Computed properties of Y3Ni4Si4 (Immm)

Y3Ni4Si4 was built from Y3Cu4Ge4 (Immm) by replacing Cu by Ni, then replacing Ge by Si.

We optimised the atoms and lattice with plane-wave r2SCAN, keeping the symmetry. For comparison we relaxed it with the hybrid HSE06, PBEsol and the machine-learned potential MACE-MPA-0.

Computing times, on virtual CPUs of a shared AMD EPYC server
Method | k-points | One run
r2SCAN | 8×8×8 | 98 s on 1 CPU
PBEsol | 8×8×8 | 68 s on 1 CPU
r2SCAN+rVV10 | 8×8×8 | 61 s on 1 CPU
HSE06 | 8×8×8 | 48 s on 16 CPUs
MACE-MPA-0 | n/a | under 1 s on 1 CPU
One run is the wall time to compute the 11-atom cell from scratch, at fixed geometry with those k-points, plus any analysis of its bands, orbitals and charges, which differs between methods.

The properties listed below are for a state with no moment on Ni. HSE06 tends to make a metal's bands too wide and its moments too large, so a GGA is often nearer to measurement. The density of states is a broadened average over interpolated bands, and can be 20% or more from the value at the Fermi level itself.

Orthorhombic, Immm (No. 71), with a = 4.020 Å, b = 6.557 Å, c = 13.258 Å
Ni 8l (0, 0.305, 0.3217)
Si 4h (0, 0.187, 1/2), 4i (0, 0, 0.2183)
Y 2a (0, 0, 0), 4j (0, 1/2, 0.1290)

Property | Method and value
Formation energy (eV/atom) | r2SCAN gives −0.795, HSE06 gives −0.818, PBEsol gives −0.843, MACE-MPA-0 gives −0.788
Volume per atom (Å³) | r2SCAN gives 15.89, HSE06 gives 15.84, PBEsol gives 15.52, MACE-MPA-0 gives 16.22
Bulk modulus (GPa) | PBEsol gives 135, MACE-MPA-0 gives 121
Density of states within 0.4 eV of E_F (states/eV per atom) | r2SCAN gives 0.55, HSE06 gives 0.36, PBEsol gives 0.60
Shear modulus (GPa) | PBEsol gives 86, MACE-MPA-0 gives 74
Debye temperature from elasticity (K) | PBEsol gives 503, MACE-MPA-0 gives 470
Highest phonon at Γ (cm⁻¹) | PBEsol gives 372, MACE-MPA-0 gives 365

It has no band gap in r2SCAN, and the states at the Fermi level are mainly Ni d, Y d and Si p. It has none in HSE06 either.

At 0 K, PBEsol finds no imaginary vibration at the zone centre.